Relaxed structures: Ni3Ge

In Ni3Ge, every Ni atom was replaced by Co or Pt. Each began in the structure of Ni3Ge, and the atoms and the lattice relaxed within its symmetry.

Ni3Ge (Pm-3m), relaxed in vdW-DF-cx (VASP):
{"group": "Pm-3m", "cell": {"a": 3.544}, "sites": [["Ge", "1a", 0, 0, 0], ["Ni", "3c", 0, 0.5, 0.5]]}

Ni3Ge (Pm-3m), relaxed in OFR2 (VASP):
{"group": "Pm-3m", "cell": {"a": 3.526}, "sites": [["Ge", "1a", 0, 0, 0], ["Ni", "3c", 0, 0.5, 0.5]]}

Ni3Ge (Pm-3m), relaxed in rev-vdW-DF2 (CP2K):
{"group": "Pm-3m", "cell": {"a": 3.576}, "sites": [["Ge", "1a", 0, 0, 0], ["Ni", "3c", 0, 0.5, 0.5]]}

Co3Ge (Pm-3m), spin-polarized, relaxed in OFR2 (VASP):
{"group": "Pm-3m", "cell": {"a": 3.518}, "sites": [["Co", "3c", 0, 0.5, 0.5], ["Ge", "1a", 0, 0, 0]]}

Co3Ge (Pm-3m), spin-polarized, relaxed in LAK (VASP):
{"group": "Pm-3m", "cell": {"a": 3.696}, "sites": [["Co", "3c", 0, 0.5, 0.5], ["Ge", "1a", 0, 0, 0]]}

Pt3Ge (Pm-3m), unstable to distortion according to a learned potential, relaxed in vdW-DF-cx (VASP):
{"group": "Pm-3m", "cell": {"a": 3.932}, "sites": [["Ge", "1a", 0, 0, 0], ["Pt", "3c", 0, 0.5, 0.5]]}

Pt3Ge (Pm-3m), unstable to distortion according to a learned potential, relaxed in OFR2 (VASP):
{"group": "Pm-3m", "cell": {"a": 3.92}, "sites": [["Ge", "1a", 0, 0, 0], ["Pt", "3c", 0, 0.5, 0.5]]}

Pt3Ge (Pm-3m), unstable to distortion according to a learned potential, relaxed in LAK (VASP):
{"group": "Pm-3m", "cell": {"a": 3.988}, "sites": [["Ge", "1a", 0, 0, 0], ["Pt", "3c", 0, 0.5, 0.5]]}

Pt3Ge (Pm-3m), unstable to distortion according to a learned potential, relaxed in rev-vdW-DF2 (CP2K):
{"group": "Pm-3m", "cell": {"a": 3.965}, "sites": [["Ge", "1a", 0, 0, 0], ["Pt", "3c", 0, 0.5, 0.5]]}

Pt3Ge (Pm-3m), held on the lattice of Ni3Ge, relaxed in r2SCAN (our DFT code):
{"group": "Pm-3m", "cell": {"a": 3.533}, "sites": [["Ge", "1a", 0, 0, 0], ["Pt", "3c", 0, 0.5, 0.5]]}

Pt3Ge (Pm-3m), held on the lattice of Ni3Ge, relaxed in PBEsol (our DFT code):
{"group": "Pm-3m", "cell": {"a": 3.525}, "sites": [["Ge", "1a", 0, 0, 0], ["Pt", "3c", 0, 0.5, 0.5]]}

Pt3Ge (Pm-3m), held on the lattice of Ni3Ge, relaxed in OFR2 (VASP):
{"group": "Pm-3m", "cell": {"a": 3.526}, "sites": [["Ge", "1a", 0, 0, 0], ["Pt", "3c", 0, 0.5, 0.5]]}

Pt3Ge (Pm-3m), held on the lattice of Ni3Ge, relaxed in LAK (VASP):
{"group": "Pm-3m", "cell": {"a": 3.589}, "sites": [["Ge", "1a", 0, 0, 0], ["Pt", "3c", 0, 0.5, 0.5]]}

Pt3Ge (Pm-3m), held on the lattice of Ni3Ge, relaxed in HSE06 (our DFT code):
{"group": "Pm-3m", "cell": {"a": 3.529}, "sites": [["Ge", "1a", 0, 0, 0], ["Pt", "3c", 0, 0.5, 0.5]]}
